Relaxed structures: Ir3Ni4

One point defect at a time was put into Ir3Ni4: Ni-on-Ir antisite (next to 4 Ir and 8 Ni); Ir vacancy (next to 8 Ir and 4 Ni); N interstitial. The perfect cell has 35 atoms. Its lattice was held, and the atoms relaxed.

A neutral Ni-on-Ir antisite (next to 4 Ir and 8 Ni) in Ir3Ni4 (I4/mmm), 35-atom cell, spin-polarized, relaxed in PBEsol:
{"group": "I4/m", "cell": {"a": 5.937, "c": 23.935}, "sites": [["Ir", "4e", 0, 0, 0.2896], ["Ir", "8h", 0.1019, 0.6986, 0.5], ["Ir", "16i", 0.1004, 0.7001, 0.2104], ["Ni", "2a", 0, 0, 0], ["Ni", "4e", 0, 0, 0.1375], ["Ni", "4e", 0, 0, 0.4286], ["Ni", "16i", 0.0989, 0.703, 0.0704], ["Ni", "16i", 0.1004, 0.6992, 0.3627]]}

A neutral Ni-on-Ir antisite (next to 4 Ir and 8 Ni) in Ir3Ni4 (I4/mmm), 35-atom cell, spin-polarized, relaxed in r2SCAN (doubtful):
{"group": "I4/m", "cell": {"a": 5.973, "c": 23.84}, "sites": [["Ir", "4e", 0, 0, 0.2893], ["Ir", "8h", 0.1008, 0.7003, 0.5], ["Ir", "16i", 0.1006, 0.7001, 0.2107], ["Ni", "2a", 0, 0, 0], ["Ni", "4e", 0, 0, 0.1377], ["Ni", "4e", 0, 0, 0.428], ["Ni", "16i", 0.0977, 0.6982, 0.3633], ["Ni", "16i", 0.0983, 0.7074, 0.0706]]}

A neutral Ir vacancy (next to 8 Ir and 4 Ni) in Ir3Ni4 (I4/mmm), 35-atom cell, relaxed in PBEsol:
{"group": "I4", "cell": {"a": 5.937, "c": 23.935}, "sites": [["Ir", "2a", 0, 0, 0.0888], ["Ir", "2a", 0, 0, 0.8006], ["Ir", "8c", 0.099, 0.7048, 0.588], ["Ir", "8c", 0.1013, 0.6993, 0.3002], ["Ir", "8c", 0.1019, 0.6963, 0.01], ["Ni", "2a", 0, 0, 0.2288], ["Ni", "2a", 0, 0, 0.3717], ["Ni", "2a", 0, 0, 0.6611], ["Ni", "2a", 0, 0, 0.9377], ["Ni", "8c", 0.0985, 0.6992, 0.161], ["Ni", "8c", 0.0986, 0.7096, 0.44], ["Ni", "8c", 0.1002, 0.6976, 0.8726], ["Ni", "8c", 0.1013, 0.7006, 0.7284]]}

A neutral Ir vacancy (next to 8 Ir and 4 Ni) in Ir3Ni4 (I4/mmm), 35-atom cell, relaxed in r2SCAN:
{"group": "I4", "cell": {"a": 5.973, "c": 23.84}, "sites": [["Ir", "2a", 0, 0, 0.2005], ["Ir", "2a", 0, 0, 0.4892], ["Ir", "8c", 0.0992, 0.7049, 0.9884], ["Ir", "8c", 0.101, 0.6961, 0.4097], ["Ir", "8c", 0.1013, 0.6993, 0.7002], ["Ni", "2a", 0, 0, 0.0614], ["Ni", "2a", 0, 0, 0.3372], ["Ni", "2a", 0, 0, 0.6287], ["Ni", "2a", 0, 0, 0.7718], ["Ni", "8c", 0.0987, 0.6989, 0.5614], ["Ni", "8c", 0.0989, 0.7095, 0.8397], ["Ni", "8c", 0.1004, 0.6975, 0.2726], ["Ni", "8c", 0.1018, 0.7006, 0.1282]]}

A neutral N interstitial in Ir3Ni4 (I4/mmm), 35-atom cell, relaxed in PBEsol:
{"group": "I4", "cell": {"a": 5.937, "c": 23.935}, "sites": [["Ir", "2a", 0, 0, 0.0897], ["Ir", "2a", 0, 0, 0.5154], ["Ir", "2a", 0, 0, 0.7966], ["Ir", "8c", 0.0945, 0.7013, 0.0107], ["Ir", "8c", 0.1005, 0.6982, 0.5899], ["Ir", "8c", 0.1009, 0.6964, 0.2955], ["N", "2a", 0, 0, 0.4351], ["Ni", "2a", 0, 0, 0.2261], ["Ni", "2a", 0, 0, 0.3622], ["Ni", "2a", 0, 0, 0.6611], ["Ni", "2a", 0, 0, 0.9364], ["Ni", "8c", 0.0957, 0.7026, 0.8676], ["Ni", "8c", 0.0995, 0.7, 0.1614], ["Ni", "8c", 0.1009, 0.7013, 0.7253], ["Ni", "8c", 0.1019, 0.6969, 0.4357]]}

A neutral N interstitial in Ir3Ni4 (I4/mmm), 35-atom cell, relaxed in r2SCAN:
{"group": "I4", "cell": {"a": 5.973, "c": 23.84}, "sites": [["Ir", "2a", 0, 0, 0.2022], ["Ir", "2a", 0, 0, 0.4957], ["Ir", "2a", 0, 0, 0.921], ["Ir", "8c", 0.0943, 0.7015, 0.416], ["Ir", "8c", 0.1003, 0.698, 0.9958], ["Ir", "8c", 0.101, 0.6959, 0.7009], ["N", "2a", 0, 0, 0.8402], ["Ni", "2a", 0, 0, 0.067], ["Ni", "2a", 0, 0, 0.3415], ["Ni", "2a", 0, 0, 0.6315], ["Ni", "2a", 0, 0, 0.7671], ["Ni", "8c", 0.0957, 0.7027, 0.2732], ["Ni", "8c", 0.0995, 0.6998, 0.5674], ["Ni", "8c", 0.1011, 0.7014, 0.1307], ["Ni", "8c", 0.1016, 0.6975, 0.8409]]}
